Relaxed structures: AlBN2

In AlBN2, every B atom was replaced by P or Ga. Each began in the structure of AlBN2, and the atoms and the lattice relaxed within its symmetry.

AlPN2 (P-6m2), held on the lattice of AlBN2, relaxed in PBE+D3(BJ) (VASP):
{"group": "P-6m2", "cell": {"a": 2.868, "c": 6.827}, "sites": [["Al", "1b", 0, 0, 0.5], ["N", "1c", "1/3", "2/3", 0], ["N", "1f", "2/3", "1/3", 0.5], ["P", "1a", 0, 0, 0]]}
